Relaxed structures: Sc2Zr2Se3S3

In Sc2Zr2Se3S3, every Sc atom was replaced by Al, Y or In. Each began in the structure of Sc2Zr2Se3S3, and the atoms and the lattice relaxed within its symmetry.

Sc2Zr2Se3S3 (Pm), relaxed in BEEF-vdW (VASP):
{"group": "Pm", "cell": {"a": 6.468, "b": 6.36, "c": 6.523, "beta": 119.31}, "sites": [["S", "1a", 0.0217, 0, 0.692], ["S", "1a", 0.6674, 0, 0.9795], ["S", "1b", 0.3113, 0.5, 0.9819], ["Sc", "2c", 0.9997, 0.2483, 0.9978], ["Se", "1a", 0.341, 0, 0.3358], ["Se", "1b", 0.6669, 0.5, 0.6591], ["Se", "1b", 0.9912, 0.5, 0.3346], ["Zr", "2c", 0.3339, 0.2484, 0.6774]]}

Sc2Zr2Se3S3 (Pm), relaxed in r2SCAN+SOC (our DFT code):
{"group": "Pm", "cell": {"a": 6.443, "b": 6.351, "c": 6.493, "beta": 119.33}, "sites": [["S", "1a", 0.0235, 0, 0.6942], ["S", "1a", 0.668, 0, 0.9775], ["S", "1b", 0.3091, 0.5, 0.98], ["Sc", "2c", 0.9997, 0.2484, 0.9977], ["Se", "1a", 0.3367, 0, 0.3349], ["Se", "1b", 0.6676, 0.5, 0.6631], ["Se", "1b", 0.9947, 0.5, 0.334], ["Zr", "2c", 0.3339, 0.2484, 0.6771]]}

Al2Zr2Se3S3 (Pm), relaxed in PBEsol (our DFT code):
{"group": "Pm", "cell": {"a": 6.245, "b": 5.997, "c": 6.267, "beta": 119.67}, "sites": [["Al", "2c", 0.0002, 0.2525, 0.9971], ["S", "1a", 0.6889, 0, 0.6922], ["S", "1b", 0.0006, 0.5, 0.6868], ["S", "1b", 0.3089, 0.5, 0.3111], ["Se", "1a", 0.0287, 0, 0.3421], ["Se", "1a", 0.3193, 0, 0.974], ["Se", "1b", 0.6557, 0.5, 0.9754], ["Zr", "2c", 0.6654, 0.2509, 0.3454]]}

Al2Zr2Se3S3 (Pm), relaxed in BEEF-vdW (VASP):
{"group": "Pm", "cell": {"a": 6.378, "b": 6.083, "c": 6.395, "beta": 119.81}, "sites": [["Al", "2c", 0.0002, 0.2528, 0.9967], ["S", "1a", 0.695, 0, 0.6927], ["S", "1b", 0.3089, 0.5, 0.3048], ["S", "1b", 0.9952, 0.5, 0.6888], ["Se", "1a", 0.0239, 0, 0.3363], ["Se", "1a", 0.317, 0, 0.9785], ["Se", "1b", 0.6623, 0.5, 0.9802], ["Zr", "2c", 0.6653, 0.251, 0.346]]}

Al2Zr2Se3S3 (Pm), relaxed in r2SCAN+SOC (our DFT code):
{"group": "Pm", "cell": {"a": 6.363, "b": 6.058, "c": 6.378, "beta": 119.88}, "sites": [["Al", "2c", 0.0001, 0.2525, 0.9966], ["S", "1a", 0.6991, 0, 0.6942], ["S", "1b", 0.3075, 0.5, 0.3004], ["S", "1b", 0.9923, 0.5, 0.6907], ["Se", "1a", 0.02, 0, 0.3309], ["Se", "1a", 0.3148, 0, 0.982], ["Se", "1b", 0.6682, 0.5, 0.9841], ["Zr", "2c", 0.6656, 0.2512, 0.3456]]}

Al2Zr2Se3S3 (Pm), relaxed in HSE06 (our DFT code):
{"group": "Pm", "cell": {"a": 6.352, "b": 6.058, "c": 6.371, "beta": 119.84}, "sites": [["Al", "2c", 0.997, 0.2481, 0.9968], ["S", "1a", 0.7023, 0, 0.6911], ["S", "1a", 0.9893, 0, 0.297], ["S", "1b", 0.9928, 0.5, 0.6942], ["Se", "1a", 0.3145, 0, 0.9857], ["Se", "1b", 0.3096, 0.5, 0.3284], ["Se", "1b", 0.6699, 0.5, 0.9834], ["Zr", "2c", 0.6804, 0.2481, 0.3467]]}

Y2Zr2Se3S3 (Pm), relaxed in PBEsol (our DFT code):
{"group": "Pm", "cell": {"a": 6.516, "b": 6.529, "c": 6.586, "beta": 118.97}, "sites": [["S", "1a", 0.349, 0, 0.032], ["S", "1a", 0.967, 0, 0.3106], ["S", "1b", 0.6841, 0.5, 0.0297], ["Se", "1a", 0.6546, 0, 0.6506], ["Se", "1b", 0.3464, 0.5, 0.3454], ["Se", "1b", 0.999, 0.5, 0.6484], ["Y", "2c", 0.0005, 0.249, 0.0002], ["Zr", "2c", 0.6661, 0.2482, 0.3247]]}

Y2Zr2Se3S3 (Pm), relaxed in BEEF-vdW (VASP):
{"group": "Pm", "cell": {"a": 6.646, "b": 6.608, "c": 6.717, "beta": 119.02}, "sites": [["S", "1a", 0.0354, 0, 0.6915], ["S", "1a", 0.6514, 0, 0.9662], ["S", "1b", 0.3136, 0.5, 0.9679], ["Se", "1a", 0.3431, 0, 0.3496], ["Se", "1b", 0.0033, 0.5, 0.3511], ["Se", "1b", 0.653, 0.5, 0.6572], ["Y", "2c", 0.9995, 0.249, 0.9991], ["Zr", "2c", 0.3339, 0.2478, 0.6759]]}

Y2Zr2Se3S3 (Pm), relaxed in r2SCAN+SOC (our DFT code):
{"group": "Pm", "cell": {"a": 6.63, "b": 6.606, "c": 6.699, "beta": 119.04}, "sites": [["S", "1a", 0.0386, 0, 0.6949], ["S", "1a", 0.6516, 0, 0.9626], ["S", "1b", 0.3103, 0.5, 0.9647], ["Se", "1a", 0.3376, 0, 0.349], ["Se", "1b", 0.0081, 0.5, 0.3506], ["Se", "1b", 0.6534, 0.5, 0.6622], ["Y", "2c", 0.9995, 0.2491, 0.9988], ["Zr", "2c", 0.3339, 0.2477, 0.6758]]}

Y2Zr2Se3S3 (Pm), relaxed in HSE06 (our DFT code):
{"group": "Pm", "cell": {"a": 6.627, "b": 6.599, "c": 6.689, "beta": 119.04}, "sites": [["S", "1a", 0.0417, 0, 0.6978], ["S", "1a", 0.6516, 0, 0.9595], ["S", "1b", 0.3074, 0.5, 0.9618], ["Se", "1a", 0.3354, 0, 0.3494], ["Se", "1b", 0.0105, 0.5, 0.3512], ["Se", "1b", 0.6529, 0.5, 0.6637], ["Y", "2c", 0.9992, 0.2491, 0.9981], ["Zr", "2c", 0.3343, 0.2474, 0.6768]]}

In2Zr2Se3S3 (Pm), relaxed in PBEsol (our DFT code):
{"group": "Pm", "cell": {"a": 6.463, "b": 6.319, "c": 6.507, "beta": 119.64}, "sites": [["In", "2c", 0.9994, 0.2507, 0.0028], ["S", "1a", 0.6631, 0, 0.6517], ["S", "1b", 0.3477, 0.5, 0.337], ["S", "1b", 0.9863, 0.5, 0.6511], ["Se", "1a", 0.0228, 0, 0.3656], ["Se", "1a", 0.346, 0, 0.9843], ["Se", "1b", 0.635, 0.5, 0.9812], ["Zr", "2c", 0.6667, 0.2518, 0.3451]]}

In2Zr2Se3S3 (Pm), relaxed in BEEF-vdW (VASP):
{"group": "Pm", "cell": {"a": 6.741, "b": 6.717, "c": 6.886, "beta": 118.94}, "sites": [["In", "2c", 0.0042, 0.2504, 0.0044], ["S", "1a", 0.6615, 0, 0.6236], ["S", "1a", 0.954, 0, 0.3209], ["S", "1b", 0.965, 0.5, 0.6222], ["Se", "1a", 0.3612, 0, 0.0154], ["Se", "1b", 0.3595, 0.5, 0.3451], ["Se", "1b", 0.6502, 0.5, 0.0136], ["Zr", "2c", 0.6868, 0.2478, 0.3586]]}

In2Zr2Se3S3 (Pm), relaxed in r2SCAN+SOC (our DFT code):
{"group": "Pm", "cell": {"a": 6.627, "b": 6.418, "c": 6.669, "beta": 119.65}, "sites": [["In", "2c", 0.0034, 0.2497, 0.003], ["S", "1a", 0.687, 0, 0.6557], ["S", "1a", 0.9711, 0, 0.3164], ["S", "1b", 0.9711, 0.5, 0.6541], ["Se", "1a", 0.3414, 0, 0.9971], ["Se", "1b", 0.3404, 0.5, 0.3467], ["Se", "1b", 0.6574, 0.5, 0.9983], ["Zr", "2c", 0.679, 0.248, 0.3462]]}

In2Zr2Se3S3 (Pm), relaxed in HSE06 (our DFT code):
{"group": "Pm", "cell": {"a": 6.618, "b": 6.401, "c": 6.677, "beta": 119.59}, "sites": [["In", "2c", 0.0039, 0.2498, 0.0035], ["S", "1a", 0.6904, 0, 0.6551], ["S", "1a", 0.9678, 0, 0.3132], ["S", "1b", 0.9676, 0.5, 0.6538], ["Se", "1a", 0.3418, 0, 0.9987], ["Se", "1b", 0.3407, 0.5, 0.3457], ["Se", "1b", 0.659, 0.5, 0.0002], ["Zr", "2c", 0.6791, 0.2479, 0.3465]]}

Al2Zr2Se3S3 (Pm), held on the lattice of Sc2Zr2Se3S3, relaxed in r2SCAN (our DFT code):
{"group": "Pm", "cell": {"a": 6.442, "b": 6.351, "c": 6.494, "beta": 119.34}, "sites": [["Al", "2c", 0.9999, 0.2474, 0.9979], ["S", "1a", 0.0278, 0, 0.7165], ["S", "1a", 0.6853, 0, 0.9713], ["S", "1b", 0.2875, 0.5, 0.9758], ["Se", "1a", 0.3126, 0, 0.316], ["Se", "1b", 0.6866, 0.5, 0.6862], ["Se", "1b", 0.9992, 0.5, 0.3149], ["Zr", "2c", 0.3339, 0.2481, 0.6784]]}

Al2Zr2Se3S3 (Pm), held on the lattice of Sc2Zr2Se3S3, relaxed in PBEsol (our DFT code):
{"group": "Pm", "cell": {"a": 6.331, "b": 6.282, "c": 6.381, "beta": 119.33}, "sites": [["Al", "2c", 0.9999, 0.2473, 0.9985], ["S", "1a", 0.0211, 0, 0.7074], ["S", "1a", 0.6832, 0, 0.9779], ["S", "1b", 0.2958, 0.5, 0.9822], ["Se", "1a", 0.3232, 0, 0.3184], ["Se", "1b", 0.6843, 0.5, 0.6761], ["Se", "1b", 0.9913, 0.5, 0.3172], ["Zr", "2c", 0.334, 0.2487, 0.6786]]}

Al2Zr2Se3S3 (Pm), held on the lattice of Sc2Zr2Se3S3, relaxed in BEEF-vdW (VASP):
{"group": "Pm", "cell": {"a": 6.468, "b": 6.36, "c": 6.525, "beta": 119.33}, "sites": [["Al", "2c", 0.9998, 0.2467, 0.9981], ["S", "1a", 0.0254, 0, 0.7126], ["S", "1a", 0.6834, 0, 0.9737], ["S", "1b", 0.2912, 0.5, 0.9775], ["Se", "1a", 0.3184, 0, 0.3176], ["Se", "1b", 0.6852, 0.5, 0.6811], ["Se", "1b", 0.9956, 0.5, 0.3165], ["Zr", "2c", 0.3339, 0.2487, 0.6791]]}

Al2Zr2Se3S3 (Pm), held on the lattice of Sc2Zr2Se3S3, relaxed in r2SCAN+SOC (our DFT code):
{"group": "Pm", "cell": {"a": 6.443, "b": 6.351, "c": 6.493, "beta": 119.32}, "sites": [["Al", "2c", 0.9999, 0.2473, 0.9978], ["S", "1a", 0.0279, 0, 0.7165], ["S", "1a", 0.6853, 0, 0.9713], ["S", "1b", 0.2874, 0.5, 0.9758], ["Se", "1a", 0.3126, 0, 0.316], ["Se", "1b", 0.6866, 0.5, 0.6862], ["Se", "1b", 0.9993, 0.5, 0.315], ["Zr", "2c", 0.334, 0.2481, 0.6784]]}

Al2Zr2Se3S3 (Pm), held on the lattice of Sc2Zr2Se3S3, relaxed in HSE06 (our DFT code):
{"group": "Pm", "cell": {"a": 6.428, "b": 6.337, "c": 6.474, "beta": 119.35}, "sites": [["Al", "2c", 0.0001, 0.2489, 0.9983], ["S", "1a", 0.0286, 0, 0.7181], ["S", "1a", 0.6851, 0, 0.9695], ["S", "1b", 0.2869, 0.5, 0.9755], ["Se", "1a", 0.3117, 0, 0.3143], ["Se", "1b", 0.6879, 0.5, 0.6872], ["Se", "1b", 0.9986, 0.5, 0.3139], ["Zr", "2c", 0.3338, 0.2456, 0.6791]]}
